Computed properties of PbFe2HfO6 (R3)

This crystal was modelled from PbFe2SnO6 (R3; itself made from BiFeO3 by substitution) by replacing Sn by Hf.

Method
Structure relaxed by PBE in the program VASP. Also run on that structure: the hybrid HSE03 (VASP). Relaxed separately: the machine-learned potential PET-OMat-S.

Computing times, on virtual CPUs of a shared server
Method | k-points | One run
PBE (VASP) | 6×6×6 | 5.1 min on 2 CPUs
mBJ (VASP) | 6×6×6 | 11 min on 6 CPUs
HSE03 (VASP) | 3×3×3 | 11 min on 6 CPUs
PET-OMat-S | n/a | under 1 s on 1 CPU
One run is the wall time to compute the 10-atom cell from scratch, at fixed geometry with those k-points, plus any analysis of its bands, orbitals and charges, which differs between methods.

Spin-orbit coupling is left out of the properties listed below, though the crystal holds Pb. Bulk PbFe2HfO6 was computed with one antiparallel order, which can lower its symmetry. At its relaxed geometry under PBE, the parallel order ends about 370 meV per magnetic atom higher, and no other order was tried.

Structure
data_PbFe2HfO6
_symmetry_space_group_name_H-M 'R3'
_symmetry_Int_Tables_number 146
_cell_length_a 5.441
_cell_length_b 5.441
_cell_length_c 14.355
_cell_angle_alpha 90
_cell_angle_beta 90
_cell_angle_gamma 120
loop_
_atom_site_label
_atom_site_fract_x
_atom_site_fract_y
_atom_site_fract_z
O1 0.3333 0.3112 0.2106
O2 0.0197 0.4516 0.0514
Fe1 0 0 0.7825
Fe2 0 0 0.2758
Hf1 0 0 0.4892
Pb1 0 0 0.0125

Stability
At 0 K, PET-OMat-S finds no imaginary vibration in a supercell of 80 atoms.

Properties
Property | Method and value
Band gap (eV) | PBE gives 0.89, HSE03 gives 2.50
Formation energy (eV/atom) | PBE gives −1.835
Volume per atom (Å³) | PBE gives 12.27, PET-OMat-S gives 12.47
Bulk modulus (GPa) | PET-OMat-S gives 131

In PBE the gap is nearly direct; the valence edge is mainly O p and Fe d; the conduction edge is mainly Fe d.